Relaxed structures: Al2SiO5

In Al2SiO5, one Al atom in 8 (6-fold site) was replaced by Zn, Ga or Sn. All runs used one cell of 32 atoms, in which the atoms and the lattice relaxed.

Zn substituting for Al (6-fold site) in Al2SiO5 (Pnnm), 1 in 8, spin-polarized, relaxed in r2SCAN (VASP):
32
Lattice="0 0 5.5953 7.8233 0.048 0 0.0485 7.9345 0" pbc="T T T"
Al 6.822 2.947 0.014
O 0.817 3.157 0.035
O 7.055 4.826 0.035
Al 1.05 5.036 0.014
O 1.944 1.1 1.315
O 5.928 6.882 1.315
Zn 0 0 1.357
Al 3.936 3.991 1.438
O 5.723 2.937 1.463
O 2.149 5.046 1.463
O 4.731 0.82 2.838
Al 2.921 1.129 2.803
Si 5.83 2.015 2.815
O 3.357 2.904 2.799
O 4.514 5.079 2.799
Si 2.042 5.967 2.815
Al 4.951 6.854 2.803
O 3.141 7.162 2.838
O 7.252 1.2 2.852
O 0.619 6.783 2.852
O 5.729 2.97 4.147
O 2.143 5.013 4.147
Al 0 0 4.202
O 1.813 1.105 4.243
Al 3.936 3.991 4.15
O 6.059 6.878 4.243
O 7.142 1.136 5.496
O 0.73 6.847 5.496
Si 1.983 2.015 5.589
O 3.345 2.929 5.577
O 4.526 5.053 5.577
Si 5.889 5.968 5.589

Ga substituting for Al (6-fold site) in Al2SiO5 (Pnnm), 1 in 8, relaxed in r2SCAN (VASP):
32
Lattice="0 0 5.5935 7.7985 0.0166 0 0.0168 7.9182 0" pbc="T T T"
O 0.807 3.165 0.011
O 7.008 4.77 0.011
O 1.85 1.078 1.33
O 5.965 6.857 1.33
Ga 0 0 1.35
Al 3.908 3.967 1.441
O 5.699 2.913 1.46
O 2.117 5.022 1.46
O 4.709 0.798 2.811
Al 2.9 1.109 2.802
O 7.216 1.14 2.842
Si 5.808 1.993 2.81
O 3.321 2.878 2.793
O 4.495 5.056 2.793
Si 2.007 5.941 2.81
O 0.6 6.795 2.842
Al 4.916 6.825 2.802
O 3.106 7.136 2.811
O 5.684 2.939 4.139
Al 3.908 3.967 4.147
O 2.131 4.996 4.139
Al 0 0 4.232
O 1.805 1.074 4.251
O 6.011 6.861 4.251
O 7.169 1.121 5.54
O 0.647 6.814 5.54
Si 1.942 2.004 5.586
O 3.323 2.89 5.587
Al 6.784 2.892 5.592
Al 1.031 5.042 5.592
O 4.492 5.044 5.587
Si 5.873 5.931 5.586

Ga substituting for Al (6-fold site) in Al2SiO5 (Pnnm), 1 in 8, relaxed in PBEsol (VASP):
32
Lattice="0 0 5.6163 7.8133 0.0196 0 0.0198 7.9446 0" pbc="T T T"
O 0.808 3.181 0.009
O 7.025 4.783 0.009
O 1.852 1.078 1.337
O 5.982 6.886 1.337
Ga 0 0 1.359
Al 3.917 3.982 1.445
O 5.707 2.932 1.464
O 2.126 5.032 1.464
O 4.717 0.797 2.82
Al 2.903 1.114 2.813
Si 5.812 2.006 2.82
O 3.337 2.886 2.805
O 4.497 5.078 2.805
Si 2.021 5.958 2.82
Al 4.93 6.85 2.813
O 3.116 7.167 2.82
O 7.232 1.148 2.852
O 0.602 6.816 2.852
Al 0 0 4.25
O 5.694 2.955 4.158
Al 3.917 3.982 4.165
O 2.139 5.009 4.158
O 1.805 1.071 4.266
O 6.028 6.893 4.266
O 7.19 1.128 5.567
Si 1.941 2.007 5.608
O 3.333 2.898 5.61
Al 6.797 2.904 5.615
Al 1.036 5.06 5.615
O 4.5 5.066 5.61
Si 5.892 5.957 5.608
O 0.643 6.836 5.567

Sn substituting for Al (6-fold site) in Al2SiO5 (Pnnm), 1 in 8, spin-polarized, relaxed in r2SCAN (VASP):
32
Lattice="0 0 5.7325 7.8342 0.0599 0 0.0609 7.9767 0" pbc="T T T"
O 0.831 3.177 0.023
O 7.064 4.86 0.023
O 2.021 1.145 1.314
O 5.875 6.891 1.314
Sn 0 0 1.393
O 5.763 2.955 1.516
Al 3.948 4.018 1.47
O 2.132 5.081 1.516
O 3.406 2.916 2.849
O 4.489 5.121 2.849
O 4.764 0.826 2.898
Al 2.953 1.15 2.869
Si 5.81 2.089 2.925
Si 2.085 5.948 2.925
Al 4.942 6.887 2.869
O 3.132 7.211 2.898
O 7.256 1.316 3.073
O 0.639 6.721 3.073
Al 3.948 4.018 4.24
Al 0 0 4.321
O 1.873 1.134 4.349
O 5.675 3.057 4.252
O 2.221 4.98 4.252
O 6.022 6.902 4.349
O 7.154 1.207 5.558
O 0.741 6.83 5.558
Si 2.022 2.056 5.694
O 3.374 2.966 5.712
Al 6.81 2.983 5.717
Al 1.085 5.054 5.717
O 4.521 5.071 5.712
Si 5.873 5.98 5.694

Sn substituting for Al (6-fold site) in Al2SiO5 (Pnnm), 1 in 8, spin-polarized, relaxed in PBEsol (VASP):
32
Lattice="0 0 5.7542 7.8459 0.065 0 0.066 8.0061 0" pbc="T T T"
O 0.831 3.193 0.025
O 7.081 4.878 0.025
O 2.018 1.147 1.322
O 5.894 6.924 1.322
Sn 0 0 1.401
O 5.767 2.979 1.517
Al 3.956 4.036 1.472
O 2.145 5.092 1.517
O 4.77 0.824 2.909
Al 2.955 1.154 2.881
Si 5.805 2.106 2.934
O 3.432 2.922 2.861
O 4.48 5.15 2.861
Si 2.107 5.965 2.934
Al 4.957 6.917 2.881
O 3.142 7.248 2.909
O 7.265 1.329 3.08
O 0.647 6.742 3.08
Al 0 0 4.335
O 5.686 3.081 4.269
Al 3.956 4.036 4.26
O 2.226 4.99 4.269
O 1.871 1.135 4.364
O 6.041 6.936 4.364
O 7.167 1.217 5.579
O 0.745 6.854 5.579
Si 2.021 2.061 5.716
O 3.384 2.975 5.735
Al 6.82 2.998 5.739
Al 1.092 5.073 5.739
O 4.528 5.096 5.735
Si 5.891 6.01 5.716
